Relaxed structures: NbC

In NbC, a fraction x of the Nb atoms was replaced by Cr. Every composition used one cell of 16 atoms with 8 of these sites, and the atoms and the lattice relaxed.

NbC (Fm-3m), relaxed in PBEsol (VASP):
{"group": "Fm-3m", "cell": {"a": 4.448}, "sites": [["C", "4b", 0, 0, 0.5], ["Nb", "4a", 0, 0, 0]]}

NbC (Fm-3m), relaxed in BEEF-vdW (VASP):
{"group": "Fm-3m", "cell": {"a": 4.485}, "sites": [["C", "4b", 0, 0, 0.5], ["Nb", "4a", 0, 0, 0]]}

Nb3CrC4 (Pm-3m), spin-polarized, relaxed in PBEsol (VASP):
{"group": "Pm-3m", "cell": {"a": 4.385}, "sites": [["C", "1b", 0.5, 0.5, 0.5], ["C", "3d", 0, 0, 0.5], ["Cr", "1a", 0, 0, 0], ["Nb", "3c", 0, 0.5, 0.5]]}

Nb3CrC4 (Pm-3m), spin-polarized, relaxed in BEEF-vdW (VASP):
{"group": "Pm-3m", "cell": {"a": 4.426}, "sites": [["C", "1b", 0.5, 0.5, 0.5], ["C", "3d", 0, 0, 0.5], ["Cr", "1a", 0, 0, 0], ["Nb", "3c", 0, 0.5, 0.5]]}

NbCrC2 (P4/mmm), spin-polarized, relaxed in BEEF-vdW (VASP):
{"group": "P4/mmm", "cell": {"a": 3.091, "c": 4.326}, "sites": [["C", "1b", 0, 0, 0.5], ["C", "1c", 0.5, 0.5, 0], ["Cr", "1a", 0, 0, 0], ["Nb", "1d", 0.5, 0.5, 0.5]]}

NbCr3C4 (Pm-3m), spin-polarized, relaxed in PBEsol (VASP):
{"group": "Pm-3m", "cell": {"a": 4.186}, "sites": [["C", "1a", 0, 0, 0], ["C", "3c", 0, 0.5, 0.5], ["Cr", "3d", 0, 0, 0.5], ["Nb", "1b", 0.5, 0.5, 0.5]]}

NbCr3C4 (Pm-3m), spin-polarized, relaxed in BEEF-vdW (VASP) (doubtful):
{"group": "Pm-3m", "cell": {"a": 4.253}, "sites": [["C", "1a", 0, 0, 0], ["C", "3c", 0, 0.5, 0.5], ["Cr", "3d", 0, 0, 0.5], ["Nb", "1b", 0.5, 0.5, 0.5]]}
